Relaxed structures: Pb7SSe2Te4

One point defect at a time was put into Pb7SSe2Te4: Pb vacancy (site 1 of 7); S-on-Pb antisite (site 1 of 7); Pb interstitial. The perfect cell has 28 atoms. Its lattice was held, and the atoms relaxed.

Pb7SSe2Te4 (P1), relaxed in PBEsol (our DFT code):
28
Lattice="0 -8.8742 0 9.6646 -2.2186 0.0282 -4.0399 -4.4371 10.0238" pbc="T T T"
Pb 6.535 -6.656 0.77
Pb 6.535 -2.219 0.77
S 3.664 -6.658 1.554
S 3.664 -2.221 1.554
Pb 0.614 -6.654 1.893
Pb 0.614 -2.217 1.893
Te 7.256 -8.877 2.922
Te 7.256 -4.44 2.922
Pb 4.09 -8.872 3.533
Pb 4.09 -4.435 3.533
Te 0.97 -8.873 4.16
Te 0.97 -4.435 4.16
Pb 7.552 -11.095 5.169
Pb 7.552 -6.658 5.169
Se 4.591 -11.094 5.695
Se 4.591 -6.656 5.695
Pb 1.637 -11.091 6.348
Pb 1.637 -6.653 6.348
Te -1.42 -11.095 7.353
Te -1.42 -6.658 7.353
Pb 5.086 -13.31 7.859
Pb 5.086 -8.873 7.859
Te 1.975 -13.311 8.594
Te 1.975 -8.874 8.594
Pb -1.037 -13.311 9.622
Pb -1.037 -8.874 9.622
Se 5.504 -11.091 9.934
Se 5.504 -6.654 9.934

A neutral Pb vacancy (site 1 of 7) in Pb7SSe2Te4 (P1), 28-atom cell, relaxed in PBEsol (our DFT code):
27
Lattice="0 -8.8742 0 9.6646 -2.2186 0.0282 -4.0399 -4.4371 10.0238" pbc="T T T"
Pb 6.502 -2.212 0.777
S 3.644 -2.198 1.536
S 3.375 -6.697 1.568
Pb 0.581 -6.643 1.91
Pb 0.58 -2.22 1.955
Te 7.102 -8.778 2.832
Te 7.186 -4.556 2.785
Pb 4.039 -8.817 3.46
Pb 4.08 -4.492 3.541
Te 0.985 -4.472 4.237
Te 0.963 -8.831 4.252
Pb 7.52 -11.1 4.886
Pb 7.553 -6.671 5.152
Se 4.581 -11.124 5.681
Se 4.609 -6.634 5.714
Pb 1.649 -11.084 6.368
Pb 1.675 -6.627 6.629
Te -1.418 -11.058 7.271
Te -1.405 -6.697 7.273
Pb 5.107 -13.276 7.841
Pb 5.141 -8.928 7.908
Te 2.071 -13.172 8.728
Te 2.122 -8.965 8.67
Pb -1.016 -13.292 9.561
Pb -1.01 -8.923 9.621
Se -3.937 -8.849 9.906
Se 5.557 -6.668 9.948

A neutral Pb vacancy (site 1 of 7) in Pb7SSe2Te4 (P1), 28-atom cell, relaxed in LDA (CP2K):
27
Lattice="0 -8.749 0 9.5372 -2.1872 0.0403 -3.9736 -4.3745 9.8648" pbc="T T T"
Pb 6.408 -2.183 0.771
S 3.343 -6.614 1.536
S 3.612 -2.174 1.531
Pb 0.61 -6.554 1.888
Pb 0.571 -2.184 1.945
Te 7.091 -4.505 2.737
Te 7.014 -8.65 2.785
Pb 3.992 -8.69 3.4
Pb 4.024 -4.398 3.5
Te 0.962 -8.706 4.195
Te 0.984 -4.416 4.179
Pb 7.424 -10.943 4.781
Pb 7.448 -6.578 5.085
Se 4.534 -10.976 5.599
Se 4.563 -6.543 5.645
Pb 1.635 -10.927 6.263
Pb 1.664 -6.533 6.566
Te -1.388 -10.903 7.156
Te -1.376 -6.61 7.154
Pb 5.048 -13.09 7.716
Pb 5.077 -8.782 7.802
Te 2.064 -12.979 8.612
Te 2.109 -8.849 8.553
Pb -1.006 -13.104 9.382
Pb -1.023 -8.783 9.454
Se -3.882 -8.725 9.763
Se 5.501 -6.578 9.808

A neutral S-on-Pb antisite (site 1 of 7) in Pb7SSe2Te4 (P1), 28-atom cell, relaxed in PBEsol (our DFT code):
28
Lattice="0 -8.8742 0 9.6646 -2.2186 0.0282 -4.0399 -4.4371 10.0238" pbc="T T T"
S 6.461 -6.628 0.184
Pb 6.487 -2.208 0.913
S 3.338 -6.686 1.684
S 3.664 -2.235 1.651
Pb 0.552 -2.233 1.827
Pb 0.538 -6.638 1.871
Te 7.231 -4.546 2.848
Te 7.129 -8.754 2.863
Pb 4.044 -8.844 3.449
Pb 4.069 -4.528 3.458
Te 0.964 -8.838 4.301
Te 0.996 -4.46 4.303
Pb 7.487 -11.072 4.946
Pb 7.528 -6.677 5.178
Se 4.607 -11.121 5.764
Se 4.63 -6.639 5.81
Pb 1.635 -11.075 6.313
Pb 1.624 -6.669 6.298
Te -1.391 -11.077 7.341
Te -1.313 -6.663 7.381
Pb 5.126 -13.277 7.804
Pb 5.186 -8.943 7.799
Te 2.038 -13.082 8.829
Te 2.168 -9.053 8.777
Pb -1.094 -13.254 9.588
Pb -1.002 -8.929 9.632
Se -3.866 -8.843 9.946
Se 5.535 -6.668 10.022

A neutral S-on-Pb antisite (site 1 of 7) in Pb7SSe2Te4 (P1), 28-atom cell, relaxed in LDA (CP2K):
28
Lattice="0 -8.749 0 9.5372 -2.1872 0.0403 -3.9736 -4.3745 9.8648" pbc="T T T"
S 6.406 -6.539 0.277
Pb 6.385 -2.177 0.887
S 3.641 -2.21 1.641
S 3.321 -6.588 1.654
Pb 0.533 -2.197 1.786
Pb 0.57 -6.554 1.854
Te 7.048 -8.623 2.818
Te 7.139 -4.489 2.806
Pb 3.988 -8.714 3.382
Pb 3.993 -4.454 3.389
Te 0.973 -8.723 4.258
Te 1.002 -4.393 4.264
Pb 7.387 -10.911 4.846
Pb 7.407 -6.581 5.086
Se 4.571 -10.962 5.695
Se 4.586 -6.553 5.75
Pb 1.621 -10.921 6.239
Pb 1.585 -6.576 6.222
Te -1.358 -10.919 7.222
Te -1.303 -6.568 7.257
Pb 5.055 -13.095 7.67
Pb 5.09 -8.812 7.669
Te 2.049 -12.923 8.703
Te 2.15 -8.905 8.662
Pb -1.067 -13.069 9.393
Pb -1.014 -8.787 9.44
Se -3.81 -8.729 9.816
Se 5.506 -6.567 9.894

A neutral Pb interstitial in Pb7SSe2Te4 (P1), 28-atom cell, relaxed in PBEsol (our DFT code) (doubtful: the result may have an error that comes from the set-up or the analysis):
29
Lattice="0 -8.8742 0 9.6646 -2.2186 0.0282 -4.0399 -4.4371 10.0238" pbc="T T T"
Pb 6.8 -6.847 0.625
Pb 6.764 -2.313 0.672
S 3.538 -6.95 1.161
S 3.63 -1.85 1.572
Pb 0.745 -6.834 1.876
Pb 0.822 -2.34 1.869
Pb 4.477 -4.445 2.079
Te 7.291 -8.998 2.798
Te 7.415 -4.617 2.888
Pb 4.159 -8.73 3.429
Te 1.015 -4.57 4.04
Te 1.025 -9.027 4.126
Pb 7.62 -11.198 5.023
Pb -2.017 -4.669 5.048
Pb 3.93 -4.483 5.012
Se 4.731 -10.684 5.552
Se 4.859 -7.048 5.99
Pb 1.731 -11.157 6.314
Pb 1.741 -6.866 6.312
Te -1.375 -11.243 7.106
Te -1.289 -6.857 7.185
Pb 5.218 -13.58 7.974
Pb 5.261 -9.102 7.96
Te 2.053 -13.471 8.524
Te 2.085 -9.014 8.519
Pb -0.994 -9.166 9.285
Pb -0.946 -13.482 9.424
Se 5.639 -11.335 9.966
Se 5.588 -6.784 9.951

A neutral Pb interstitial in Pb7SSe2Te4 (P1), 28-atom cell, relaxed in LDA (CP2K) (doubtful: the result may have an error that comes from the set-up or the analysis):
29
Lattice="0 -8.749 0 9.5372 -2.1872 0.0403 -3.9736 -4.3745 9.8648" pbc="T T T"
Pb 6.762 -6.758 0.626
Pb 6.718 -2.281 0.663
S 3.445 -6.856 1.139
S 3.57 -1.806 1.595
Pb 0.733 -6.739 1.841
Pb 0.814 -2.307 1.852
Pb 4.388 -4.365 2.06
Te 7.167 -8.874 2.766
Te 7.287 -4.554 2.846
Pb 4.109 -8.584 3.392
Te 1.006 -4.51 3.97
Te 1.001 -8.896 4.065
Pb 3.897 -4.407 4.922
Pb 7.536 -11.054 4.964
Pb -1.98 -4.605 4.972
Se 4.661 -10.519 5.444
Se 4.811 -6.941 5.914
Pb 1.724 -10.993 6.217
Pb 1.737 -6.77 6.233
Te -1.355 -11.093 7.002
Te -1.273 -6.765 7.065
Pb 5.169 -13.396 7.843
Pb 5.213 -8.982 7.833
Te 2.029 -13.277 8.398
Te 2.069 -8.891 8.387
Pb -0.939 -9.047 9.158
Pb -0.899 -13.308 9.292
Se 5.581 -11.179 9.81
Se 5.526 -6.69 9.79
